Relaxed structures: Zr2TaTiSi4

A uniaxial stress strained Zr2TaTiSi4 along [100]. Positive strain is tensile. Indices refer to the conventional cell of the ordered crystal (Pm). The atoms and the rest of the lattice relaxed, so that the only stress is the imposed one.

Zr2TaTiSi4 (Pm), relaxed in PBEsol (VASP):
{"group": "Pm", "cell": {"a": 5.139, "b": 3.721, "c": 6.691, "beta": 90.05}, "sites": [["Si", "1a", 0.1356, 0, 0.2178], ["Si", "1a", 0.3589, 0, 0.6959], ["Si", "1b", 0.6439, 0.5, 0.779], ["Si", "1b", 0.86, 0.5, 0.3084], ["Ta", "1b", 0.3746, 0.5, 0.4251], ["Ti", "1a", 0.8736, 0, 0.5727], ["Zr", "1a", 0.6259, 0, 0.0764], ["Zr", "1b", 0.1274, 0.5, 0.9246]]}

Zr2TaTiSi4 (Pm), +1% uniaxial strain along [100], relaxed in PBEsol (VASP):
{"group": "Pm", "cell": {"a": 5.19, "b": 3.713, "c": 6.674, "beta": 90.08}, "sites": [["Si", "1a", 0.1351, 0, 0.2174], ["Si", "1a", 0.3594, 0, 0.6955], ["Si", "1b", 0.6435, 0.5, 0.7794], ["Si", "1b", 0.8604, 0.5, 0.309], ["Ta", "1b", 0.3754, 0.5, 0.424], ["Ti", "1a", 0.8741, 0, 0.5736], ["Zr", "1a", 0.6253, 0, 0.0775], ["Zr", "1b", 0.1267, 0.5, 0.9235]]}

Zr2TaTiSi4 (Pm), +2% uniaxial strain along [100], relaxed in PBEsol (VASP):
{"group": "Pm", "cell": {"a": 5.241, "b": 3.705, "c": 6.657, "beta": 90.12}, "sites": [["Si", "1a", 0.1347, 0, 0.2171], ["Si", "1a", 0.3598, 0, 0.6952], ["Si", "1b", 0.6432, 0.5, 0.7798], ["Si", "1b", 0.8607, 0.5, 0.3094], ["Ta", "1b", 0.3762, 0.5, 0.423], ["Ti", "1a", 0.8747, 0, 0.5745], ["Zr", "1a", 0.6247, 0, 0.0785], ["Zr", "1b", 0.126, 0.5, 0.9226]]}

Zr2TaTiSi4 (Pm), +3% uniaxial strain along [100], relaxed in PBEsol (VASP):
{"group": "Pm", "cell": {"a": 5.293, "b": 3.695, "c": 6.644, "beta": 90.16}, "sites": [["Si", "1a", 0.1344, 0, 0.2169], ["Si", "1a", 0.3601, 0, 0.6949], ["Si", "1b", 0.643, 0.5, 0.78], ["Si", "1b", 0.8608, 0.5, 0.3098], ["Ta", "1b", 0.3769, 0.5, 0.422], ["Ti", "1a", 0.8753, 0, 0.5753], ["Zr", "1a", 0.6242, 0, 0.0794], ["Zr", "1b", 0.1254, 0.5, 0.9217]]}

Zr2TaTiSi4 (Pm), +3% uniaxial strain along [100], other dimensions held, relaxed in PBEsol (VASP):
{"group": "Pm", "cell": {"a": 5.293, "b": 3.721, "c": 6.691, "beta": 90.05}, "sites": [["Si", "1a", 0.135, 0, 0.2172], ["Si", "1a", 0.3598, 0, 0.6949], ["Si", "1b", 0.643, 0.5, 0.7799], ["Si", "1b", 0.8605, 0.5, 0.3095], ["Ta", "1b", 0.3763, 0.5, 0.4228], ["Ti", "1a", 0.8747, 0, 0.5746], ["Zr", "1a", 0.6248, 0, 0.0788], ["Zr", "1b", 0.1258, 0.5, 0.9224]]}
